Relaxed structures: Ge7Si

One point defect at a time was put into Ge7Si: Si vacancy; Ge-on-Si antisite; Ge vacancy (site 1 of 5). The perfect cell has 32 atoms. Its lattice was held, and the atoms relaxed.

Ge7Si (Amm2), relaxed in PBE (GPAW):
{"group": "Amm2", "cell": {"a": 4.056, "b": 8.106, "c": 11.433}, "sites": [["Ge", "2a", 0, 0, 0.5002], ["Ge", "2a", 0, 0, 0.9966], ["Ge", "2b", 0.5, 0, 0.3752], ["Ge", "4d", 0, 0.25, 0.6251], ["Ge", "4e", 0.5, 0.2468, 0.7515], ["Si", "2b", 0.5, 0, 0.8748]]}

A neutral Si vacancy in Ge7Si (Amm2), 32-atom cell, relaxed in PBE (GPAW):
{"group": "Cmm2", "cell": {"a": 8.112, "b": 16.211, "c": 11.433}, "sites": [["Ge", "2a", 0, 0, 0.6252], ["Ge", "2b", 0, 0.5, 0.6252], ["Ge", "4c", 0.25, 0.25, 0.0001], ["Ge", "4c", 0.25, 0.25, 0.5008], ["Ge", "4d", 0.2382, 0.5, 0.0179], ["Ge", "4d", 0.2496, 0, 0.4991], ["Ge", "4e", 0, 0.124, 0.2514], ["Ge", "4e", 0, 0.1254, 0.7511], ["Ge", "4e", 0, 0.2533, 0.1255], ["Ge", "4e", 0, 0.3728, 0.7493], ["Ge", "4e", 0, 0.3918, 0.232], ["Ge", "8f", 0.2427, 0.3762, 0.3697], ["Ge", "8f", 0.2487, 0.3777, 0.8793], ["Si", "2a", 0, 0, 0.1257], ["Si", "4e", 0, 0.2486, 0.6242]]}

A neutral Ge-on-Si antisite in Ge7Si (Amm2), 32-atom cell, relaxed in PBE (GPAW):
{"group": "Cmm2", "cell": {"a": 8.112, "b": 16.211, "c": 11.433}, "sites": [["Ge", "2a", 0, 0, 0.6246], ["Ge", "2b", 0, 0.5, 0.1252], ["Ge", "2b", 0, 0.5, 0.6248], ["Ge", "4c", 0.25, 0.25, 0.5041], ["Ge", "4c", 0.25, 0.25, 0.9999], ["Ge", "4d", 0.2461, 0, 0.0011], ["Ge", "4d", 0.2499, 0.5, 0.4998], ["Ge", "4e", 0, 0.1231, 0.2484], ["Ge", "4e", 0, 0.1271, 0.7475], ["Ge", "4e", 0, 0.2494, 0.1248], ["Ge", "4e", 0, 0.3736, 0.7488], ["Ge", "4e", 0, 0.3743, 0.2509], ["Ge", "8f", 0.2492, 0.1253, 0.3756], ["Ge", "8f", 0.2492, 0.1253, 0.8742], ["Si", "2a", 0, 0, 0.125], ["Si", "4e", 0, 0.2506, 0.6252]]}

A neutral Ge vacancy (site 1 of 5) in Ge7Si (Amm2), 32-atom cell, relaxed in PBE (GPAW):
{"group": "Cmm2", "cell": {"a": 8.112, "b": 16.211, "c": 11.433}, "sites": [["Ge", "2a", 0, 0, 0.4998], ["Ge", "2b", 0, 0.5, 0.0004], ["Ge", "2b", 0, 0.5, 0.4982], ["Ge", "4c", 0.25, 0.25, 0.1236], ["Ge", "4d", 0.2485, 0.5, 0.6253], ["Ge", "4e", 0, 0.104, 0.8921], ["Ge", "4e", 0, 0.1256, 0.3745], ["Ge", "4e", 0, 0.2439, 0.9977], ["Ge", "4e", 0, 0.2515, 0.505], ["Ge", "4e", 0, 0.3727, 0.8714], ["Ge", "4e", 0, 0.3757, 0.3723], ["Ge", "8f", 0.2421, 0.1253, 0.7535], ["Ge", "8f", 0.2489, 0.1212, 0.2438], ["Si", "4c", 0.25, 0.25, 0.6287], ["Si", "4d", 0.2448, 0, 0.114]]}

A neutral Ge vacancy (site 1 of 5) in Ge7Si (Amm2), 32-atom cell, relaxed in PBEsol (VASP):
{"group": "Cmm2", "cell": {"a": 8.02, "b": 16.022, "c": 11.301}, "sites": [["Ge", "2a", 0, 0, 0.4996], ["Ge", "2b", 0, 0.5, 0.003], ["Ge", "2b", 0, 0.5, 0.499], ["Ge", "4c", 0.25, 0.25, 0.1237], ["Ge", "4d", 0.2493, 0.5, 0.6261], ["Ge", "4e", 0, 0.0998, 0.8988], ["Ge", "4e", 0, 0.1261, 0.3742], ["Ge", "4e", 0, 0.2437, 0.9974], ["Ge", "4e", 0, 0.2526, 0.5047], ["Ge", "4e", 0, 0.3731, 0.8715], ["Ge", "4e", 0, 0.3767, 0.3701], ["Ge", "8f", 0.2396, 0.1249, 0.7556], ["Ge", "8f", 0.2474, 0.1199, 0.2419], ["Si", "4c", 0.25, 0.25, 0.6298], ["Si", "4d", 0.2323, 0, 0.1061]]}
